Orthorhombic AuAlOSe from first principles

AuAlOSe was built from AgAlOSe (P2; itself made from CuO by substitution) by replacing Ag by Au.

Method
The geometry is from PBE+D3(BJ) (VASP, 520 eV cutoff) under symmetry constraints.

Computing times, on virtual CPUs of a shared server
Method | k-points | One run
PBE+D3(BJ) (VASP) | 7×6×12 | 2.1 min on 1 CPU
r2SCAN+D4 (VASP) | 7×6×12 | 9.7 min on 1 CPU
One run is the wall time to compute the 4-atom cell from scratch, at fixed geometry with those k-points, plus any analysis of its bands, orbitals and charges, which differs between methods.

An atom moved by 1.1 Å as the cell relaxed, so its bonds may not be those that it was built with. The cell's proportions changed by 105% as it relaxed. A machine-learned potential finds that this structure, once disturbed, distorts and gains at least 267 meV per atom. The density of states is a broadened average over interpolated bands, and can be 20% or more from the value at the Fermi level itself. The Fermi velocity is from interpolated bands, which at times puts it 10 to 20% too low.

Structure
The crystal is orthorhombic (Pmm2). Its primitive cell in extended XYZ format, in Å:
4
Lattice="3.1412 0 0.1601 0 7.8826 0 -0.1411 0 2.7697" pbc="T T T"
O 1.5 6.63 1.465
Al 1.571 7.639 0.08
Se 1.5 3.878 1.465
Au -0.071 1.559 1.385

Properties
Formation energy (eV/atom): PBE+D3(BJ) gives −0.838
Volume per atom (Å³): PBE+D3(BJ) gives 17.19
Density of states at E_F (states/eV per atom): PBE+D3(BJ) gives 0.36
Mean Fermi velocity (10⁵ m/s): PBE+D3(BJ) gives 5.6

It has no band gap in PBE+D3(BJ), and the states at the Fermi level are mainly Se p and Au d. With 9×8×17 k-points in place of 7×6×12, PBE+D3(BJ) gives a density of states at E_F of 0.39 states/eV per atom.